Relaxed structures: Bi2SbTe3

In Bi2SbTe3, every Te atom was replaced by S or Se. Each began in the structure of Bi2SbTe3, and the atoms and the lattice relaxed within its symmetry.

Bi2SbSe3 (P3m1), held on the lattice of Bi2SbTe3, relaxed in PBE+D3(BJ) (GPAW):
{"group": "P3m1", "cell": {"a": 4.372, "c": 23.612}, "sites": [["Bi", "1a", 0, 0, 0.4685], ["Bi", "1b", "1/3", "2/3", 0.1466], ["Bi", "1c", "2/3", "1/3", 0.302], ["Bi", "1c", "2/3", "1/3", "13/24"], ["Sb", "1a", 0, 0, 0.7011], ["Sb", "1b", "1/3", "2/3", 0.8466], ["Se", "1a", 0, 0, 0.2259], ["Se", "1a", 0, 0, 0.9045], ["Se", "1b", "1/3", "2/3", 0.3654], ["Se", "1b", "1/3", "2/3", 0.6402], ["Se", "1c", "2/3", "1/3", 0.0855], ["Se", "1c", "2/3", "1/3", 0.7719]]}
